Relaxed structures: Ni3Sn

Biaxial strain was applied to Ni3Sn in the (001) plane. Positive strain is tensile. The atoms and the rest of the lattice relaxed, so that the only stress is the imposed one.

Ni3Sn (Pm-3m), relaxed in OFR2 (VASP):
{"group": "Pm-3m", "cell": {"a": 3.678}, "sites": [["Ni", "3c", 0, 0.5, 0.5], ["Sn", "1a", 0, 0, 0]]}

Ni3Sn (Pm-3m), relaxed in optB88-vdW (SIESTA):
{"group": "Pm-3m", "cell": {"a": 3.733}, "sites": [["Ni", "3c", 0, 0.5, 0.5], ["Sn", "1a", 0, 0, 0]]}

Ni3Sn (Pm-3m), -1% biaxial strain in the (001) plane, relaxed in r2SCAN (VASP):
{"group": "P4/mmm", "cell": {"a": 3.655, "c": 3.731}, "sites": [["Ni", "1c", 0.5, 0.5, 0], ["Ni", "2e", 0, 0.5, 0.5], ["Sn", "1a", 0, 0, 0]]}

Ni3Sn (Pm-3m), -1% biaxial strain in the (001) plane, relaxed in PBEsol (VASP):
{"group": "P4/mmm", "cell": {"a": 3.641, "c": 3.716}, "sites": [["Ni", "1c", 0.5, 0.5, 0], ["Ni", "2e", 0, 0.5, 0.5], ["Sn", "1a", 0, 0, 0]]}

Ni3Sn (Pm-3m), -1% biaxial strain in the (001) plane, relaxed in OFR2 (VASP):
{"group": "P4/mmm", "cell": {"a": 3.641, "c": 3.717}, "sites": [["Ni", "1c", 0.5, 0.5, 0], ["Ni", "2e", 0, 0.5, 0.5], ["Sn", "1a", 0, 0, 0]]}

Ni3Sn (Pm-3m), -1% biaxial strain in the (001) plane, relaxed in optB88-vdW (SIESTA):
{"group": "P4/mmm", "cell": {"a": 3.697, "c": 3.775}, "sites": [["Ni", "1c", 0.5, 0.5, 0], ["Ni", "2e", 0, 0.5, 0.5], ["Sn", "1a", 0, 0, 0]]}

Ni3Sn (Pm-3m), -0.5% biaxial strain in the (001) plane, relaxed in r2SCAN (VASP):
{"group": "P4/mmm", "cell": {"a": 3.673, "c": 3.711}, "sites": [["Ni", "1c", 0.5, 0.5, 0], ["Ni", "2e", 0, 0.5, 0.5], ["Sn", "1a", 0, 0, 0]]}

Ni3Sn (Pm-3m), -0.5% biaxial strain in the (001) plane, relaxed in PBEsol (VASP):
{"group": "P4/mmm", "cell": {"a": 3.659, "c": 3.697}, "sites": [["Ni", "1c", 0.5, 0.5, 0], ["Ni", "2e", 0, 0.5, 0.5], ["Sn", "1a", 0, 0, 0]]}

Ni3Sn (Pm-3m), -0.5% biaxial strain in the (001) plane, relaxed in OFR2 (VASP):
{"group": "P4/mmm", "cell": {"a": 3.66, "c": 3.697}, "sites": [["Ni", "1c", 0.5, 0.5, 0], ["Ni", "2e", 0, 0.5, 0.5], ["Sn", "1a", 0, 0, 0]]}

Ni3Sn (Pm-3m), -0.5% biaxial strain in the (001) plane, relaxed in optB88-vdW (SIESTA):
{"group": "P4/mmm", "cell": {"a": 3.716, "c": 3.755}, "sites": [["Ni", "1c", 0.5, 0.5, 0], ["Ni", "2e", 0, 0.5, 0.5], ["Sn", "1a", 0, 0, 0]]}

Ni3Sn (Pm-3m), +0.5% biaxial strain in the (001) plane, relaxed in r2SCAN (VASP):
{"group": "P4/mmm", "cell": {"a": 3.71, "c": 3.671}, "sites": [["Ni", "1c", 0.5, 0.5, 0], ["Ni", "2e", 0, 0.5, 0.5], ["Sn", "1a", 0, 0, 0]]}

Ni3Sn (Pm-3m), +0.5% biaxial strain in the (001) plane, relaxed in PBEsol (VASP):
{"group": "P4/mmm", "cell": {"a": 3.696, "c": 3.658}, "sites": [["Ni", "1c", 0.5, 0.5, 0], ["Ni", "2e", 0, 0.5, 0.5], ["Sn", "1a", 0, 0, 0]]}

Ni3Sn (Pm-3m), +0.5% biaxial strain in the (001) plane, relaxed in OFR2 (VASP):
{"group": "P4/mmm", "cell": {"a": 3.696, "c": 3.659}, "sites": [["Ni", "1c", 0.5, 0.5, 0], ["Ni", "2e", 0, 0.5, 0.5], ["Sn", "1a", 0, 0, 0]]}

Ni3Sn (Pm-3m), +0.5% biaxial strain in the (001) plane, relaxed in optB88-vdW (SIESTA):
{"group": "P4/mmm", "cell": {"a": 3.754, "c": 3.706}, "sites": [["Ni", "1c", 0.5, 0.5, 0], ["Ni", "2e", 0, 0.5, 0.5], ["Sn", "1a", 0, 0, 0]]}

Ni3Sn (Pm-3m), +1% biaxial strain in the (001) plane, relaxed in r2SCAN (VASP):
{"group": "P4/mmm", "cell": {"a": 3.728, "c": 3.652}, "sites": [["Ni", "1c", 0.5, 0.5, 0], ["Ni", "2e", 0, 0.5, 0.5], ["Sn", "1a", 0, 0, 0]]}

Ni3Sn (Pm-3m), +1% biaxial strain in the (001) plane, relaxed in PBEsol (VASP):
{"group": "P4/mmm", "cell": {"a": 3.714, "c": 3.638}, "sites": [["Ni", "1c", 0.5, 0.5, 0], ["Ni", "2e", 0, 0.5, 0.5], ["Sn", "1a", 0, 0, 0]]}

Ni3Sn (Pm-3m), +1% biaxial strain in the (001) plane, relaxed in WC (GPAW):
{"group": "P4/mmm", "cell": {"a": 3.72, "c": 3.645}, "sites": [["Ni", "1c", 0.5, 0.5, 0], ["Ni", "2e", 0, 0.5, 0.5], ["Sn", "1a", 0, 0, 0]]}

Ni3Sn (Pm-3m), +1% biaxial strain in the (001) plane, relaxed in OFR2 (VASP):
{"group": "P4/mmm", "cell": {"a": 3.715, "c": 3.64}, "sites": [["Ni", "1c", 0.5, 0.5, 0], ["Ni", "2e", 0, 0.5, 0.5], ["Sn", "1a", 0, 0, 0]]}

Ni3Sn (Pm-3m), +1% biaxial strain in the (001) plane, relaxed in optB88-vdW (SIESTA):
{"group": "P4/mmm", "cell": {"a": 3.772, "c": 3.686}, "sites": [["Ni", "1c", 0.5, 0.5, 0], ["Ni", "2e", 0, 0.5, 0.5], ["Sn", "1a", 0, 0, 0]]}

Ni3Sn (Pm-3m), +1% biaxial strain in the (001) plane, other dimensions held, relaxed in r2SCAN (VASP):
{"group": "P4/mmm", "cell": {"a": 3.728, "c": 3.692}, "sites": [["Ni", "1c", 0.5, 0.5, 0], ["Ni", "2e", 0, 0.5, 0.5], ["Sn", "1a", 0, 0, 0]]}

Ni3Sn (Pm-3m), +1% biaxial strain in the (001) plane, other dimensions held, relaxed in PBEsol (VASP):
{"group": "P4/mmm", "cell": {"a": 3.714, "c": 3.678}, "sites": [["Ni", "1c", 0.5, 0.5, 0], ["Ni", "2e", 0, 0.5, 0.5], ["Sn", "1a", 0, 0, 0]]}

Ni3Sn (Pm-3m), +1% biaxial strain in the (001) plane, other dimensions held, relaxed in OFR2 (VASP):
{"group": "P4/mmm", "cell": {"a": 3.715, "c": 3.678}, "sites": [["Ni", "1c", 0.5, 0.5, 0], ["Ni", "2e", 0, 0.5, 0.5], ["Sn", "1a", 0, 0, 0]]}

Ni3Sn (Pm-3m), +1% biaxial strain in the (001) plane, other dimensions held, relaxed in optB88-vdW (SIESTA):
{"group": "P4/mmm", "cell": {"a": 3.772, "c": 3.735}, "sites": [["Ni", "1c", 0.5, 0.5, 0], ["Ni", "2e", 0, 0.5, 0.5], ["Sn", "1a", 0, 0, 0]]}
